Relaxed structures: Ba4AgIn

In Ba4AgIn, one Ag atom in 4 was replaced by Cu, Cd or Pb. All runs used one cell of 24 atoms, in which the atoms and the lattice relaxed.

Ba4AgIn (P4/mmm), relaxed in HSE06:
{"group": "P4/mmm", "cell": {"a": 4.249, "c": 15.704}, "sites": [["Ag", "1a", 0, 0, 0], ["Ba", "2g", 0, 0, 0.3699], ["Ba", "2h", 0.5, 0.5, 0.1249], ["In", "1d", 0.5, 0.5, 0.5]]}

Cu substituting for Ag in Ba4AgIn (P4/mmm), 1 in 4, relaxed in r2SCAN:
{"group": "I4/mmm", "cell": {"a": 8.375, "c": 31.51}, "sites": [["Ag", "2b", 0, 0, 0.5], ["Ag", "4c", 0, 0.5, 0], ["Ba", "4e", 0, 0, 0.1846], ["Ba", "4e", 0, 0, 0.3157], ["Ba", "8g", 0, 0.5, 0.1844], ["Ba", "16m", 0.2469, 0.2469, 0.0601], ["Cu", "2a", 0, 0, 0], ["In", "8f", 0.25, 0.25, 0.25]]}

Cu substituting for Ag in Ba4AgIn (P4/mmm), 1 in 4, relaxed in PBEsol:
{"group": "I4/mmm", "cell": {"a": 8.194, "c": 30.156}, "sites": [["Ag", "2b", 0, 0, 0.5], ["Ag", "4c", 0, 0.5, 0], ["Ba", "4e", 0, 0, 0.1825], ["Ba", "4e", 0, 0, 0.318], ["Ba", "8g", 0, 0.5, 0.1822], ["Ba", "16m", 0.2468, 0.2468, 0.0612], ["Cu", "2a", 0, 0, 0], ["In", "8f", 0.25, 0.25, 0.25]]}

Cu substituting for Ag in Ba4AgIn (P4/mmm), 1 in 4, relaxed in HSE06:
{"group": "I4/mmm", "cell": {"a": 8.464, "c": 31.433}, "sites": [["Ag", "2b", 0, 0, 0.5], ["Ag", "4c", 0, 0.5, 0], ["Ba", "4e", 0, 0, 0.1848], ["Ba", "4e", 0, 0, 0.3154], ["Ba", "8g", 0, 0.5, 0.1847], ["Ba", "16m", 0.2476, 0.2476, 0.0617], ["Cu", "2a", 0, 0, 0], ["In", "8f", 0.25, 0.25, 0.25]]}

Cd substituting for Ag in Ba4AgIn (P4/mmm), 1 in 4, relaxed in r2SCAN:
{"group": "I4/mmm", "cell": {"a": 8.46, "c": 31.42}, "sites": [["Ag", "2b", 0, 0, 0.5], ["Ag", "4c", 0, 0.5, 0], ["Ba", "4e", 0, 0, 0.1845], ["Ba", "4e", 0, 0, 0.3145], ["Ba", "8g", 0, 0.5, 0.1852], ["Ba", "16m", 0.2475, 0.2475, 0.4386], ["Cd", "2a", 0, 0, 0], ["In", "8f", 0.25, 0.25, 0.25]]}

Cd substituting for Ag in Ba4AgIn (P4/mmm), 1 in 4, relaxed in PBEsol:
{"group": "I4/mmm", "cell": {"a": 8.284, "c": 30.085}, "sites": [["Ag", "2b", 0, 0, 0.5], ["Ag", "4c", 0, 0.5, 0], ["Ba", "4e", 0, 0, 0.1825], ["Ba", "4e", 0, 0, 0.3164], ["Ba", "8g", 0, 0.5, 0.1832], ["Ba", "16m", 0.2469, 0.2469, 0.4373], ["Cd", "2a", 0, 0, 0], ["In", "8f", 0.25, 0.25, 0.25]]}

Cd substituting for Ag in Ba4AgIn (P4/mmm), 1 in 4, relaxed in HSE06:
{"group": "I4/mmm", "cell": {"a": 8.54, "c": 31.299}, "sites": [["Ag", "2b", 0, 0, 0.5], ["Ag", "4c", 0, 0.5, 0], ["Ba", "4e", 0, 0, 0.1847], ["Ba", "4e", 0, 0, 0.3145], ["Ba", "8g", 0, 0.5, 0.1852], ["Ba", "16m", 0.2482, 0.2482, 0.4372], ["Cd", "2a", 0, 0, 0], ["In", "8f", 0.25, 0.25, 0.25]]}

Pb substituting for Ag in Ba4AgIn (P4/mmm), 1 in 4, relaxed in r2SCAN:
{"group": "I4/mmm", "cell": {"a": 8.501, "c": 31.431}, "sites": [["Ag", "2b", 0, 0, 0.5], ["Ag", "4c", 0, 0.5, 0], ["Ba", "4e", 0, 0, 0.1847], ["Ba", "4e", 0, 0, 0.3141], ["Ba", "8g", 0, 0.5, 0.1857], ["Ba", "16m", 0.2492, 0.2492, 0.4387], ["In", "8f", 0.25, 0.25, 0.25], ["Pb", "2a", 0, 0, 0]]}

Pb substituting for Ag in Ba4AgIn (P4/mmm), 1 in 4, relaxed in PBEsol:
{"group": "I4/mmm", "cell": {"a": 8.333, "c": 30.017}, "sites": [["Ag", "2b", 0, 0, 0.5], ["Ag", "4c", 0, 0.5, 0], ["Ba", "4e", 0, 0, 0.1825], ["Ba", "4e", 0, 0, 0.3159], ["Ba", "8g", 0, 0.5, 0.1838], ["Ba", "16m", 0.248, 0.248, 0.4372], ["In", "8f", 0.25, 0.25, 0.25], ["Pb", "2a", 0, 0, 0]]}

Pb substituting for Ag in Ba4AgIn (P4/mmm), 1 in 4, relaxed in HSE06:
{"group": "I4/mmm", "cell": {"a": 8.57, "c": 31.271}, "sites": [["Ag", "2b", 0, 0, 0.5], ["Ag", "4c", 0, 0.5, 0], ["Ba", "4e", 0, 0, 0.1846], ["Ba", "4e", 0, 0, 0.3144], ["Ba", "8g", 0, 0.5, 0.1854], ["Ba", "16m", 0.2491, 0.2491, 0.0625], ["In", "8f", 0.25, 0.25, 0.25], ["Pb", "2a", 0, 0, 0]]}
